Relaxed structures: CdPb3Se3Te

In CdPb3Se3Te, every Cd atom was replaced by Mg, Sn or Hg. Each began in the structure of CdPb3Se3Te, and the atoms and the lattice relaxed within its symmetry.

CdPb3Se3Te (R3m), relaxed in r2SCAN+SOC (our DFT code):
{"group": "R3m", "cell": {"a": 10.219, "c": 8.709}, "sites": [["Cd", "3a", 0, 0, 0.0008], ["Pb", "9b", 0.0198, 0.5099, 0.0502], ["Se", "9b", 0.0417, 0.5208, 0.7293], ["Te", "3a", 0, 0, 0.6608]]}

CdPb3Se3Te (R3m), relaxed in mBEEF (VASP):
{"group": "R3m", "cell": {"a": 10.18, "c": 9.239}, "sites": [["Cd", "3a", 0, 0, 0.9983], ["Pb", "9b", 0.0205, 0.5102, 0.0377], ["Se", "9b", 0.0402, 0.5201, 0.7354], ["Te", "3a", 0, 0, 0.6824]]}

MgPb3Se3Te (R3m), relaxed in PBEsol (our DFT code):
{"group": "R3m", "cell": {"a": 10.057, "c": 8.321}, "sites": [["Mg", "3a", 0, 0, 0.9985], ["Pb", "9b", 0.0237, 0.5119, 0.0618], ["Se", "9b", 0.0458, 0.5229, 0.7224], ["Te", "3a", 0, 0, 0.6491]]}

MgPb3Se3Te (R3m), relaxed in r2SCAN (our DFT code):
{"group": "R3m", "cell": {"a": 10.13, "c": 8.686}, "sites": [["Mg", "3a", 0, 0, 0.9958], ["Pb", "9b", 0.0256, 0.5128, 0.052], ["Se", "9b", 0.0494, 0.5247, 0.7286], ["Te", "3a", 0, 0, 0.6624]]}

MgPb3Se3Te (R3m), relaxed in LDA (VASP):
{"group": "R3m", "cell": {"a": 9.983, "c": 8.143}, "sites": [["Mg", "3a", 0, 0, 0.0002], ["Pb", "9b", 0.0234, 0.5117, 0.0659], ["Se", "9b", 0.0458, 0.5229, 0.7189], ["Te", "3a", 0, 0, 0.6457]]}

MgPb3Se3Te (R3m), relaxed in r2SCAN+SOC (our DFT code):
{"group": "R3m", "cell": {"a": 10.139, "c": 8.704}, "sites": [["Mg", "3a", 0, 0, 0.9969], ["Pb", "9b", 0.0245, 0.5122, 0.0499], ["Se", "9b", 0.0492, 0.5246, 0.7295], ["Te", "3a", 0, 0, 0.665]]}

MgPb3Se3Te (R3m), relaxed in mBEEF (VASP):
{"group": "R3m", "cell": {"a": 10.085, "c": 9.179}, "sites": [["Mg", "3a", 0, 0, 0.9969], ["Pb", "9b", 0.0247, 0.5123, 0.0382], ["Se", "9b", 0.0492, 0.5246, 0.7345], ["Te", "3a", 0, 0, 0.6849]]}

SnPb3Se3Te (R3m), unstable to distortion according to a learned potential, relaxed in PBEsol (our DFT code):
{"group": "R3m", "cell": {"a": 10.347, "c": 8.15}, "sites": [["Pb", "9b", 0.0193, 0.5097, 0.0489], ["Se", "9b", 0.0151, 0.5076, 0.7008], ["Sn", "3a", 0, 0, 0.0559], ["Te", "3a", 0, 0, 0.695]]}

SnPb3Se3Te (R3m), unstable to distortion according to a learned potential, relaxed in r2SCAN (our DFT code):
{"group": "R3m", "cell": {"a": 10.492, "c": 8.433}, "sites": [["Pb", "9b", 0.0185, 0.5093, 0.042], ["Se", "9b", 0.0145, 0.5072, 0.7067], ["Sn", "3a", 0, 0, 0.0508], ["Te", "3a", 0, 0, 0.7032]]}

SnPb3Se3Te (R3m), unstable to distortion according to a learned potential, relaxed in LDA (VASP):
{"group": "R3m", "cell": {"a": 10.256, "c": 7.963}, "sites": [["Pb", "9b", 0.0202, 0.5101, 0.0528], ["Se", "9b", 0.016, 0.508, 0.6965], ["Sn", "3a", 0, 0, 0.0605], ["Te", "3a", 0, 0, 0.6916]]}

SnPb3Se3Te (R3m), unstable to distortion according to a learned potential, relaxed in r2SCAN+SOC (our DFT code):
{"group": "R3m", "cell": {"a": 10.491, "c": 8.45}, "sites": [["Pb", "9b", 0.0175, 0.5088, 0.0406], ["Se", "9b", 0.0149, 0.5074, 0.7076], ["Sn", "3a", 0, 0, 0.0509], ["Te", "3a", 0, 0, 0.7043]]}

SnPb3Se3Te (R3m), unstable to distortion according to a learned potential, relaxed in mBEEF (VASP):
{"group": "R3m", "cell": {"a": 10.465, "c": 8.905}, "sites": [["Pb", "9b", 0.0176, 0.5088, 0.0336], ["Se", "9b", 0.0134, 0.5067, 0.7164], ["Sn", "3a", 0, 0, 0.0396], ["Te", "3a", 0, 0, 0.7105]]}

HgPb3Se3Te (R3m), relaxed in PBEsol (our DFT code):
{"group": "R3m", "cell": {"a": 10.134, "c": 8.235}, "sites": [["Hg", "3a", 0, 0, 0.0209], ["Pb", "9b", 0.0149, 0.5074, 0.0632], ["Se", "9b", 0.0376, 0.5188, 0.7186], ["Te", "3a", 0, 0, 0.6336]]}

HgPb3Se3Te (R3m), relaxed in LDA (VASP):
{"group": "R3m", "cell": {"a": 10.073, "c": 8.013}, "sites": [["Hg", "3a", 0, 0, 0.0231], ["Pb", "9b", 0.0134, 0.5067, 0.0686], ["Se", "9b", 0.037, 0.5185, 0.7146], ["Te", "3a", 0, 0, 0.6274]]}

HgPb3Se3Te (R3m), relaxed in r2SCAN+SOC (our DFT code):
{"group": "R3m", "cell": {"a": 10.236, "c": 8.572}, "sites": [["Hg", "3a", 0, 0, 0.0197], ["Pb", "9b", 0.0157, 0.5078, 0.0524], ["Se", "9b", 0.04, 0.52, 0.7247], ["Te", "3a", 0, 0, 0.6489]]}

HgPb3Se3Te (R3m), relaxed in mBEEF (VASP):
{"group": "R3m", "cell": {"a": 10.176, "c": 9.119}, "sites": [["Hg", "3a", 0, 0, 0.9975], ["Pb", "9b", 0.0208, 0.5104, 0.0416], ["Se", "9b", 0.0399, 0.5199, 0.7343], ["Te", "3a", 0, 0, 0.6749]]}

MgPb3Se3Te (R3m), held on the lattice of CdPb3Se3Te, relaxed in HSE06 (our DFT code):
{"group": "R3m", "cell": {"a": 10.203, "c": 8.738}, "sites": [["Mg", "3a", 0, 0, 0.9969], ["Pb", "9b", 0.0246, 0.5123, 0.0497], ["Se", "9b", 0.0489, 0.5245, 0.73], ["Te", "3a", 0, 0, 0.664]]}

MgPb3Se3Te (R3m), held on the lattice of CdPb3Se3Te, relaxed in PBEsol (our DFT code):
{"group": "R3m", "cell": {"a": 10.111, "c": 8.346}, "sites": [["Mg", "3a", 0, 0, 0.999], ["Pb", "9b", 0.0238, 0.5119, 0.0608], ["Se", "9b", 0.046, 0.523, 0.7229], ["Te", "3a", 0, 0, 0.6501]]}

MgPb3Se3Te (R3m), held on the lattice of CdPb3Se3Te, relaxed in r2SCAN (our DFT code):
{"group": "R3m", "cell": {"a": 10.211, "c": 8.692}, "sites": [["Mg", "3a", 0, 0, 0.9975], ["Pb", "9b", 0.025, 0.5125, 0.051], ["Se", "9b", 0.0495, 0.5247, 0.7286], ["Te", "3a", 0, 0, 0.6637]]}

MgPb3Se3Te (R3m), held on the lattice of CdPb3Se3Te, relaxed in LDA (VASP):
{"group": "R3m", "cell": {"a": 10.038, "c": 8.153}, "sites": [["Mg", "3a", 0, 0, 0.0007], ["Pb", "9b", 0.0235, 0.5117, 0.0652], ["Se", "9b", 0.046, 0.523, 0.7192], ["Te", "3a", 0, 0, 0.646]]}

MgPb3Se3Te (R3m), held on the lattice of CdPb3Se3Te, relaxed in r2SCAN+SOC (our DFT code):
{"group": "R3m", "cell": {"a": 10.219, "c": 8.709}, "sites": [["Mg", "3a", 0, 0, 0.9986], ["Pb", "9b", 0.0237, 0.5118, 0.0488], ["Se", "9b", 0.0493, 0.5247, 0.7295], ["Te", "3a", 0, 0, 0.6665]]}

MgPb3Se3Te (R3m), held on the lattice of CdPb3Se3Te, relaxed in mBEEF (VASP):
{"group": "R3m", "cell": {"a": 10.179, "c": 9.247}, "sites": [["Mg", "3a", 0, 0, 0], ["Pb", "9b", 0.0228, 0.5114, 0.0354], ["Se", "9b", 0.0488, 0.5244, 0.7346], ["Te", "3a", 0, 0, 0.6898]]}
